Relaxed structures: RuPdP

In RuPdP, every Pd atom was replaced by Cu, Rh or Pt. Each began in the structure of RuPdP, and the atoms and the lattice relaxed within its symmetry.

RuPdP (F-43m), relaxed in LDA (VASP):
{"group": "F-43m", "cell": {"a": 5.508}, "sites": [["P", "4c", 0.25, 0.25, 0.25], ["Pd", "4b", 0, 0, 0.5], ["Ru", "4a", 0, 0, 0]]}

RuPdP (F-43m), relaxed in SOGGA (VASP):
{"group": "F-43m", "cell": {"a": 5.511}, "sites": [["P", "4c", 0.25, 0.25, 0.25], ["Pd", "4b", 0, 0, 0.5], ["Ru", "4a", 0, 0, 0]]}

RuPdP (F-43m), relaxed in SCAN (GPAW):
{"group": "F-43m", "cell": {"a": 5.541}, "sites": [["P", "4c", 0.25, 0.25, 0.25], ["Pd", "4b", 0, 0, 0.5], ["Ru", "4a", 0, 0, 0]]}

RuPdP (F-43m), relaxed in BLYP (SIESTA):
{"group": "F-43m", "cell": {"a": 5.721}, "sites": [["P", "4c", 0.25, 0.25, 0.25], ["Pd", "4b", 0, 0, 0.5], ["Ru", "4a", 0, 0, 0]]}

RuCuP (F-43m), relaxed in PBEsol (Quantum ESPRESSO):
{"group": "F-43m", "cell": {"a": 5.411}, "sites": [["Cu", "4b", 0, 0, 0.5], ["P", "4c", 0.25, 0.25, 0.25], ["Ru", "4a", 0, 0, 0]]}

RuCuP (F-43m), relaxed in SOGGA (VASP):
{"group": "F-43m", "cell": {"a": 5.396}, "sites": [["Cu", "4b", 0, 0, 0.5], ["P", "4c", 0.25, 0.25, 0.25], ["Ru", "4a", 0, 0, 0]]}

RuCuP (F-43m), relaxed in SCAN (GPAW):
{"group": "F-43m", "cell": {"a": 5.428}, "sites": [["Cu", "4b", 0, 0, 0.5], ["P", "4c", 0.25, 0.25, 0.25], ["Ru", "4a", 0, 0, 0]]}

RuCuP (F-43m), relaxed in HSE06 (VASP):
{"group": "F-43m", "cell": {"a": 5.423}, "sites": [["Cu", "4b", 0, 0, 0.5], ["P", "4c", 0.25, 0.25, 0.25], ["Ru", "4a", 0, 0, 0]]}

RuCuP (F-43m), relaxed in BLYP (SIESTA):
{"group": "F-43m", "cell": {"a": 5.602}, "sites": [["Cu", "4b", 0, 0, 0.5], ["P", "4c", 0.25, 0.25, 0.25], ["Ru", "4a", 0, 0, 0]]}

RuRhP (F-43m), relaxed in PBEsol (Quantum ESPRESSO):
{"group": "F-43m", "cell": {"a": 5.488}, "sites": [["P", "4c", 0.25, 0.25, 0.25], ["Rh", "4b", 0, 0, 0.5], ["Ru", "4a", 0, 0, 0]]}

RuRhP (F-43m), relaxed in SOGGA (VASP):
{"group": "F-43m", "cell": {"a": 5.47}, "sites": [["P", "4c", 0.25, 0.25, 0.25], ["Rh", "4b", 0, 0, 0.5], ["Ru", "4a", 0, 0, 0]]}

RuRhP (F-43m), relaxed in SCAN (GPAW):
{"group": "F-43m", "cell": {"a": 5.501}, "sites": [["P", "4c", 0.25, 0.25, 0.25], ["Rh", "4b", 0, 0, 0.5], ["Ru", "4a", 0, 0, 0]]}

RuRhP (F-43m), relaxed in HSE06 (VASP):
{"group": "F-43m", "cell": {"a": 5.475}, "sites": [["P", "4c", 0.25, 0.25, 0.25], ["Rh", "4b", 0, 0, 0.5], ["Ru", "4a", 0, 0, 0]]}

RuRhP (F-43m), relaxed in BLYP (SIESTA):
{"group": "F-43m", "cell": {"a": 5.666}, "sites": [["P", "4c", 0.25, 0.25, 0.25], ["Rh", "4b", 0, 0, 0.5], ["Ru", "4a", 0, 0, 0]]}

RuPtP (F-43m), relaxed in LDA (VASP):
{"group": "F-43m", "cell": {"a": 5.533}, "sites": [["P", "4c", 0.25, 0.25, 0.25], ["Pt", "4b", 0, 0, 0.5], ["Ru", "4a", 0, 0, 0]]}

RuPtP (F-43m), relaxed in SOGGA (VASP):
{"group": "F-43m", "cell": {"a": 5.529}, "sites": [["P", "4c", 0.25, 0.25, 0.25], ["Pt", "4b", 0, 0, 0.5], ["Ru", "4a", 0, 0, 0]]}

RuPtP (F-43m), relaxed in SCAN (GPAW):
{"group": "F-43m", "cell": {"a": 5.534}, "sites": [["P", "4c", 0.25, 0.25, 0.25], ["Pt", "4b", 0, 0, 0.5], ["Ru", "4a", 0, 0, 0]]}

RuPtP (F-43m), relaxed in HSE06 (VASP):
{"group": "F-43m", "cell": {"a": 5.54}, "sites": [["P", "4c", 0.25, 0.25, 0.25], ["Pt", "4b", 0, 0, 0.5], ["Ru", "4a", 0, 0, 0]]}

RuPtP (F-43m), relaxed in BLYP (SIESTA):
{"group": "F-43m", "cell": {"a": 5.734}, "sites": [["P", "4c", 0.25, 0.25, 0.25], ["Pt", "4b", 0, 0, 0.5], ["Ru", "4a", 0, 0, 0]]}

RuCuP (F-43m), held on the lattice of RuPdP, relaxed in r2SCAN (VASP):
{"group": "F-43m", "cell": {"a": 5.562}, "sites": [["Cu", "4b", 0, 0, 0.5], ["P", "4c", 0.25, 0.25, 0.25], ["Ru", "4a", 0, 0, 0]]}

RuCuP (F-43m), held on the lattice of RuPdP, relaxed in PBEsol (Quantum ESPRESSO):
{"group": "F-43m", "cell": {"a": 5.532}, "sites": [["Cu", "4b", 0, 0, 0.5], ["P", "4c", 0.25, 0.25, 0.25], ["Ru", "4a", 0, 0, 0]]}

RuCuP (F-43m), held on the lattice of RuPdP, relaxed in SOGGA (VASP):
{"group": "F-43m", "cell": {"a": 5.511}, "sites": [["Cu", "4b", 0, 0, 0.5], ["P", "4c", 0.25, 0.25, 0.25], ["Ru", "4a", 0, 0, 0]]}

RuCuP (F-43m), held on the lattice of RuPdP, relaxed in SCAN (GPAW):
{"group": "F-43m", "cell": {"a": 5.541}, "sites": [["Cu", "4b", 0, 0, 0.5], ["P", "4c", 0.25, 0.25, 0.25], ["Ru", "4a", 0, 0, 0]]}

RuCuP (F-43m), held on the lattice of RuPdP, relaxed in HSE06 (VASP):
{"group": "F-43m", "cell": {"a": 5.525}, "sites": [["Cu", "4b", 0, 0, 0.5], ["P", "4c", 0.25, 0.25, 0.25], ["Ru", "4a", 0, 0, 0]]}

RuCuP (F-43m), held on the lattice of RuPdP, relaxed in BLYP (SIESTA):
{"group": "F-43m", "cell": {"a": 5.72}, "sites": [["Cu", "4b", 0, 0, 0.5], ["P", "4c", 0.25, 0.25, 0.25], ["Ru", "4a", 0, 0, 0]]}
